Relaxed structures: TaNi5

Biaxial strain was applied to TaNi5 in the (001) plane. Positive strain is tensile. The atoms and the rest of the lattice relaxed, so that the only stress is the imposed one.

TaNi5 (Cmmm), relaxed in r2SCAN+rVV10:
{"group": "Cmmm", "cell": {"a": 3.584, "b": 10.57, "c": 3.604}, "sites": [["Ni", "2c", 0, 0.5, 0.5], ["Ni", "4i", 0, 0.3327, 0], ["Ni", "4j", 0, 0.1711, 0.5], ["Ta", "2a", 0, 0, 0]]}

TaNi5 (Cmmm), -0.75% biaxial strain in the (001) plane, relaxed in r2SCAN:
{"group": "Cmmm", "cell": {"a": 3.569, "b": 10.523, "c": 3.647}, "sites": [["Ni", "2c", 0, 0.5, 0.5], ["Ni", "4i", 0, 0.3325, 0], ["Ni", "4j", 0, 0.171, 0.5], ["Ta", "2a", 0, 0, 0]]}

TaNi5 (Cmmm), -0.75% biaxial strain in the (001) plane, relaxed in PBEsol:
{"group": "Cmmm", "cell": {"a": 3.562, "b": 10.5, "c": 3.633}, "sites": [["Ni", "2c", 0, 0.5, 0.5], ["Ni", "4i", 0, 0.3326, 0], ["Ni", "4j", 0, 0.1708, 0.5], ["Ta", "2a", 0, 0, 0]]}

TaNi5 (Cmmm), -0.75% biaxial strain in the (001) plane, relaxed in r2SCAN+rVV10:
{"group": "Cmmm", "cell": {"a": 3.557, "b": 10.49, "c": 3.635}, "sites": [["Ni", "2c", 0, 0.5, 0.5], ["Ni", "4i", 0, 0.3323, 0], ["Ni", "4j", 0, 0.1711, 0.5], ["Ta", "2a", 0, 0, 0]]}

TaNi5 (Cmmm), -0.75% biaxial strain in the (001) plane, relaxed in HISS:
{"group": "Cmmm", "cell": {"a": 3.554, "b": 10.471, "c": 3.627}, "sites": [["Ni", "2c", 0, 0.5, 0.5], ["Ni", "4i", 0, 0.3347, 0], ["Ni", "4j", 0, 0.1698, 0.5], ["Ta", "2a", 0, 0, 0]]}

TaNi5 (Cmmm), -0.75% biaxial strain in the (001) plane, relaxed in HSE06:
{"group": "Cmmm", "cell": {"a": 3.569, "b": 10.525, "c": 3.642}, "sites": [["Ni", "2c", 0, 0.5, 0.5], ["Ni", "4i", 0, 0.3343, 0], ["Ni", "4j", 0, 0.1699, 0.5], ["Ta", "2a", 0, 0, 0]]}

TaNi5 (Cmmm), -1.5% biaxial strain in the (001) plane, relaxed in r2SCAN:
{"group": "Cmmm", "cell": {"a": 3.542, "b": 10.444, "c": 3.678}, "sites": [["Ni", "2c", 0, 0.5, 0.5], ["Ni", "4i", 0, 0.3322, 0], ["Ni", "4j", 0, 0.1709, 0.5], ["Ta", "2a", 0, 0, 0]]}

TaNi5 (Cmmm), -1.5% biaxial strain in the (001) plane, relaxed in PBEsol:
{"group": "Cmmm", "cell": {"a": 3.535, "b": 10.421, "c": 3.664}, "sites": [["Ni", "2c", 0, 0.5, 0.5], ["Ni", "4i", 0, 0.3322, 0], ["Ni", "4j", 0, 0.1708, 0.5], ["Ta", "2a", 0, 0, 0]]}

TaNi5 (Cmmm), -1.5% biaxial strain in the (001) plane, relaxed in r2SCAN+rVV10:
{"group": "Cmmm", "cell": {"a": 3.53, "b": 10.411, "c": 3.667}, "sites": [["Ni", "2c", 0, 0.5, 0.5], ["Ni", "4i", 0, 0.332, 0], ["Ni", "4j", 0, 0.171, 0.5], ["Ta", "2a", 0, 0, 0]]}

TaNi5 (Cmmm), -1.5% biaxial strain in the (001) plane, relaxed in HISS:
{"group": "Cmmm", "cell": {"a": 3.528, "b": 10.392, "c": 3.656}, "sites": [["Ni", "2c", 0, 0.5, 0.5], ["Ni", "4i", 0, 0.3342, 0], ["Ni", "4j", 0, 0.1699, 0.5], ["Ta", "2a", 0, 0, 0]]}

TaNi5 (Cmmm), -1.5% biaxial strain in the (001) plane, relaxed in HSE06:
{"group": "Cmmm", "cell": {"a": 3.542, "b": 10.445, "c": 3.672}, "sites": [["Ni", "2c", 0, 0.5, 0.5], ["Ni", "4i", 0, 0.3338, 0], ["Ni", "4j", 0, 0.17, 0.5], ["Ta", "2a", 0, 0, 0]]}

TaNi5 (Cmmm), -2.25% biaxial strain in the (001) plane, relaxed in r2SCAN:
{"group": "Cmmm", "cell": {"a": 3.515, "b": 10.364, "c": 3.71}, "sites": [["Ni", "2c", 0, 0.5, 0.5], ["Ni", "4i", 0, 0.3318, 0], ["Ni", "4j", 0, 0.1709, 0.5], ["Ta", "2a", 0, 0, 0]]}

TaNi5 (Cmmm), -2.25% biaxial strain in the (001) plane, relaxed in PBEsol:
{"group": "Cmmm", "cell": {"a": 3.508, "b": 10.341, "c": 3.696}, "sites": [["Ni", "2c", 0, 0.5, 0.5], ["Ni", "4i", 0, 0.3318, 0], ["Ni", "4j", 0, 0.1707, 0.5], ["Ta", "2a", 0, 0, 0]]}

TaNi5 (Cmmm), -2.25% biaxial strain in the (001) plane, relaxed in r2SCAN+rVV10:
{"group": "Cmmm", "cell": {"a": 3.503, "b": 10.332, "c": 3.699}, "sites": [["Ni", "2c", 0, 0.5, 0.5], ["Ni", "4i", 0, 0.3316, 0], ["Ni", "4j", 0, 0.1709, 0.5], ["Ta", "2a", 0, 0, 0]]}

TaNi5 (Cmmm), -2.25% biaxial strain in the (001) plane, relaxed in HISS:
{"group": "Cmmm", "cell": {"a": 3.501, "b": 10.313, "c": 3.686}, "sites": [["Ni", "2c", 0, 0.5, 0.5], ["Ni", "4i", 0, 0.3337, 0], ["Ni", "4j", 0, 0.1699, 0.5], ["Ta", "2a", 0, 0, 0]]}

TaNi5 (Cmmm), -2.25% biaxial strain in the (001) plane, relaxed in HSE06:
{"group": "Cmmm", "cell": {"a": 3.515, "b": 10.366, "c": 3.701}, "sites": [["Ni", "2c", 0, 0.5, 0.5], ["Ni", "4i", 0, 0.3334, 0], ["Ni", "4j", 0, 0.17, 0.5], ["Ta", "2a", 0, 0, 0]]}

TaNi5 (Cmmm), -2.25% biaxial strain in the (001) plane, other dimensions held, relaxed in r2SCAN:
{"group": "Cmmm", "cell": {"a": 3.515, "b": 10.364, "c": 3.615}, "sites": [["Ni", "2c", 0, 0.5, 0.5], ["Ni", "4i", 0, 0.3318, 0], ["Ni", "4j", 0, 0.1712, 0.5], ["Ta", "2a", 0, 0, 0]]}

TaNi5 (Cmmm), -2.25% biaxial strain in the (001) plane, other dimensions held, relaxed in PBEsol:
{"group": "Cmmm", "cell": {"a": 3.508, "b": 10.341, "c": 3.603}, "sites": [["Ni", "2c", 0, 0.5, 0.5], ["Ni", "4i", 0, 0.3319, 0], ["Ni", "4j", 0, 0.1711, 0.5], ["Ta", "2a", 0, 0, 0]]}

TaNi5 (Cmmm), -2.25% biaxial strain in the (001) plane, other dimensions held, relaxed in r2SCAN+rVV10:
{"group": "Cmmm", "cell": {"a": 3.503, "b": 10.332, "c": 3.604}, "sites": [["Ni", "2c", 0, 0.5, 0.5], ["Ni", "4i", 0, 0.3317, 0], ["Ni", "4j", 0, 0.1713, 0.5], ["Ta", "2a", 0, 0, 0]]}

TaNi5 (Cmmm), -2.25% biaxial strain in the (001) plane, other dimensions held, relaxed in HISS:
{"group": "Cmmm", "cell": {"a": 3.501, "b": 10.313, "c": 3.598}, "sites": [["Ni", "2c", 0, 0.5, 0.5], ["Ni", "4i", 0, 0.3337, 0], ["Ni", "4j", 0, 0.1703, 0.5], ["Ta", "2a", 0, 0, 0]]}

TaNi5 (Cmmm), -2.25% biaxial strain in the (001) plane, other dimensions held, relaxed in HSE06:
{"group": "Cmmm", "cell": {"a": 3.515, "b": 10.366, "c": 3.612}, "sites": [["Ni", "2c", 0, 0.5, 0.5], ["Ni", "4i", 0, 0.3334, 0], ["Ni", "4j", 0, 0.1704, 0.5], ["Ta", "2a", 0, 0, 0]]}
